Computed properties of Al3InO6 (Pc)

Al3InO6 was modelled from In2O3 (Pbcn) by replacing 75% of the In by Al in an ordered pattern.

How was it computed?
We optimised the atoms and lattice with plane-wave PBE in VASP, keeping the symmetry. We then ran the hybrid HSE06@PBE (GPAW) on the result. For comparison we relaxed it with the machine-learned potential SevenNet-0.

Computing times, on virtual CPUs of a shared server
Method | k-points | One run
PBE (VASP) | 3×4×4 | not given
HSE06@PBE (GPAW) | 2×2×2 | 2.2 min on 4 CPUs
SevenNet-0 | n/a | under 1 s on 1 CPU
One run is the wall time to compute the 20-atom cell from scratch, at fixed geometry with those k-points, plus any analysis of its bands, orbitals and charges, which differs between methods.

The HSE06@PBE k-mesh misses a band edge, which was reached by a step of 0.11 eV along the PBE bands.

What does the calculation predict?
Method | Band gap (eV) | Formation energy (eV/atom) | Volume per atom (Å³) | Bulk modulus (GPa)
PBE | 3.30 | −2.544 | 9.46 | n/a
HSE06@PBE | 4.96 | n/a | n/a | n/a
SevenNet-0 | n/a | −2.573 | 9.43 | 195

In PBE the gap is indirect; the valence edge is mainly O p; the conduction edge is mainly In s and O s.

What is known of its stability?
At 0 K, SevenNet-0 finds no imaginary vibration in a supercell of 80 atoms. Its PBE energy of mixing from In2O3 and Al2O3 in the Pbcn structure is +36 meV/atom.

Where are the atoms?
{"space_group": "Pc (No. 7)", "abc_angstrom": [5.003, 5.149, 8.857], "angles": [90, 123.98, 90], "sites": [["O", "2a", 0.5827, 0.1152, 0.1717], ["O", "2a", 0.4885, 0.664, 0.342], ["O", "2a", 0.7152, 0.6039, 0.1319], ["O", "2a", 0.2423, 0.1928, 0.3473], ["O", "2a", 0.9612, 0.031, 0.5271], ["O", "2a", 0.0489, 0.4944, 0.013], ["In", "2a", 0.1063, 0.2047, 0.8641], ["Al", "2a", 0.8553, 0.2696, 0.106], ["Al", "2a", 0.6465, 0.294, 0.3923], ["Al", "2a", 0.3531, 0.2352, 0.6046]]}